Relaxed structures: Mo2RuNi

In Mo2RuNi, every Ru atom was replaced by Rh, Ir or Pt. Each began in the structure of Mo2RuNi, and the atoms and the lattice relaxed within its symmetry.

Mo2RuNi (P4/mmm), relaxed in LDA (GPAW):
{"group": "P4/mmm", "cell": {"a": 3.741, "c": 3.765}, "sites": [["Mo", "2e", 0, 0.5, 0.5], ["Ni", "1a", 0, 0, 0], ["Ru", "1c", 0.5, 0.5, 0]]}

Mo2RhNi (P4/mmm), relaxed in rMS-RPBEl (VASP):
{"group": "P4/mmm", "cell": {"a": 3.76, "c": 3.885}, "sites": [["Mo", "2e", 0, 0.5, 0.5], ["Ni", "1a", 0, 0, 0], ["Rh", "1c", 0.5, 0.5, 0]]}

Mo2RhNi (P4/mmm), relaxed in r2SCAN+rVV10 (our DFT code):
{"group": "P4/mmm", "cell": {"a": 3.751, "c": 3.872}, "sites": [["Mo", "2e", 0, 0.5, 0.5], ["Ni", "1a", 0, 0, 0], ["Rh", "1c", 0.5, 0.5, 0]]}

Mo2IrNi (P4/mmm), relaxed in r2SCAN+rVV10 (our DFT code):
{"group": "P4/mmm", "cell": {"a": 3.754, "c": 3.905}, "sites": [["Ir", "1c", 0.5, 0.5, 0], ["Mo", "2e", 0, 0.5, 0.5], ["Ni", "1a", 0, 0, 0]]}

Mo2PtNi (P4/mmm), relaxed in PBEsol (our DFT code):
{"group": "P4/mmm", "cell": {"a": 3.72, "c": 4.009}, "sites": [["Mo", "2e", 0, 0.5, 0.5], ["Ni", "1a", 0, 0, 0], ["Pt", "1c", 0.5, 0.5, 0]]}

Mo2PtNi (P4/mmm), relaxed in LDA (GPAW):
{"group": "P4/mmm", "cell": {"a": 3.693, "c": 3.972}, "sites": [["Mo", "2e", 0, 0.5, 0.5], ["Ni", "1a", 0, 0, 0], ["Pt", "1c", 0.5, 0.5, 0]]}

Mo2PtNi (P4/mmm), relaxed in rMS-RPBEl (VASP):
{"group": "P4/mmm", "cell": {"a": 3.731, "c": 4.027}, "sites": [["Mo", "2e", 0, 0.5, 0.5], ["Ni", "1a", 0, 0, 0], ["Pt", "1c", 0.5, 0.5, 0]]}

Mo2PtNi (P4/mmm), relaxed in r2SCAN+rVV10 (our DFT code):
{"group": "P4/mmm", "cell": {"a": 3.72, "c": 4.036}, "sites": [["Mo", "2e", 0, 0.5, 0.5], ["Ni", "1a", 0, 0, 0], ["Pt", "1c", 0.5, 0.5, 0]]}
